Relaxed structures: CaPbTi2O6

A uniaxial stress strained CaPbTi2O6 along [110]. Positive strain is tensile. The atoms and the rest of the lattice relaxed, so that the only stress is the imposed one.

CaPbTi2O6 (P4mm), -2.4% uniaxial strain along [110], relaxed in PBEsol (VASP):
{"group": "Cmm2", "cell": {"a": 5.316, "b": 5.426, "c": 8.437}, "sites": [["Ca", "2a", 0, 0, 0.5705], ["O", "2b", 0, 0.5, 0.505], ["O", "2b", 0, 0.5, 0.9969], ["O", "4c", 0.25, 0.25, 0.2533], ["O", "4c", 0.25, 0.25, 0.7382], ["Pb", "2a", 0, 0, 0.0554], ["Ti", "2b", 0, 0.5, 0.2957], ["Ti", "2b", 0, 0.5, 0.7836]]}

CaPbTi2O6 (P4mm), -1.2% uniaxial strain along [110], relaxed in PBEsol (VASP):
{"group": "Cmm2", "cell": {"a": 5.381, "b": 5.445, "c": 8.229}, "sites": [["Ca", "2a", 0, 0, 0.5657], ["O", "2b", 0, 0.5, 0.0012], ["O", "2b", 0, 0.5, 0.5074], ["O", "4c", 0.25, 0.25, 0.2558], ["O", "4c", 0.25, 0.25, 0.7398], ["Pb", "2a", 0, 0, 0.0519], ["Ti", "2b", 0, 0.5, 0.2919], ["Ti", "2b", 0, 0.5, 0.781]]}

CaPbTi2O6 (P4mm), +1.2% uniaxial strain along [110], relaxed in PBEsol (VASP):
{"group": "Cmm2", "cell": {"a": 5.442, "b": 5.512, "c": 8.03}, "sites": [["Ca", "2a", 0, 0, 0.4388], ["O", "2b", 0, 0.5, 0.4908], ["O", "2b", 0, 0.5, 0.995], ["O", "4c", 0.25, 0.25, 0.2584], ["O", "4c", 0.25, 0.25, 0.7415], ["Pb", "2a", 0, 0, 0.9509], ["Ti", "2b", 0, 0.5, 0.2219], ["Ti", "2b", 0, 0.5, 0.7125]]}

CaPbTi2O6 (P4mm), +2.4% uniaxial strain along [110], relaxed in PBEsol (VASP):
{"group": "Cmm2", "cell": {"a": 5.433, "b": 5.577, "c": 7.971}, "sites": [["Ca", "2a", 0, 0, 0.4398], ["O", "2b", 0, 0.5, 0.4904], ["O", "2b", 0, 0.5, 0.994], ["O", "4c", 0.25, 0.25, 0.2578], ["O", "4c", 0.25, 0.25, 0.7408], ["Pb", "2a", 0, 0, 0.9515], ["Ti", "2b", 0, 0.5, 0.2229], ["Ti", "2b", 0, 0.5, 0.714]]}

CaPbTi2O6 (P4mm), +2.4% uniaxial strain along [110], other dimensions held, relaxed in PBEsol (VASP):
{"group": "Cmm2", "cell": {"a": 5.447, "b": 5.577, "c": 8.112}, "sites": [["Ca", "2a", 0, 0, 0.4333], ["O", "2b", 0, 0.5, 0.493], ["O", "2b", 0, 0.5, 0.9978], ["O", "4c", 0.25, 0.25, 0.2593], ["O", "4c", 0.25, 0.25, 0.7436], ["Pb", "2a", 0, 0, 0.9472], ["Ti", "2b", 0, 0.5, 0.2211], ["Ti", "2b", 0, 0.5, 0.7116]]}
